Relaxed structures: ZnS

Films of ZnS with (10-10) faces were cut to different thicknesses. Each has the bulk's composition, and bare surfaces. The in-plane lattice was held at the bulk's, and all atoms relaxed.

The (10-10) surface of ZnS (P63mc), 6.6 Å film, relaxed in LDA (CP2K):
8
Lattice="3.7456 0 0 0 6.1605 0 0 0 17.3688" pbc="T T F"
S 1.873 2.302 6.345
Zn 1.873 0.233 7.058
Zn 0 2.952 7.451
S 0 5.294 7.654
S 0 2.214 9.714
Zn 0 6.032 9.917
Zn 1.873 3.313 10.311
S 1.873 5.382 11.024

The (10-10) surface of ZnS (P63mc), 9.8 Å film, relaxed in LDA (CP2K):
12
Lattice="3.7456 0 0 0 6.1605 0 0 0 20.6454" pbc="T T F"
S 1.873 2.344 6.374
Zn 1.873 0.269 7.055
Zn 0 2.969 7.503
S 0 5.317 7.644
S 0 2.249 9.735
Zn 0 6.103 9.846
Zn 1.873 3.023 10.8
S 1.873 5.329 10.91
S 1.873 2.237 13.001
Zn 1.873 6.05 13.142
Zn 0 3.35 13.591
S 0 5.424 14.272

The (10-10) surface of ZnS (P63mc), 13.1 Å film, relaxed in LDA (CP2K):
16
Lattice="3.7456 0 0 0 6.1605 0 0 0 23.9219" pbc="T T F"
S 1.873 2.367 6.398
Zn 1.873 0.29 7.068
Zn 0 2.982 7.535
S 0 5.334 7.651
S 0 2.267 9.764
Zn 0 6.126 9.845
Zn 1.873 3.026 10.848
S 1.873 5.332 10.902
S 1.873 2.252 13.02
Zn 1.873 6.106 13.074
Zn 0 3.046 14.077
S 0 5.347 14.158
S 0 2.253 16.271
Zn 0 6.062 16.387
Zn 1.873 3.37 16.854
S 1.873 5.447 17.524
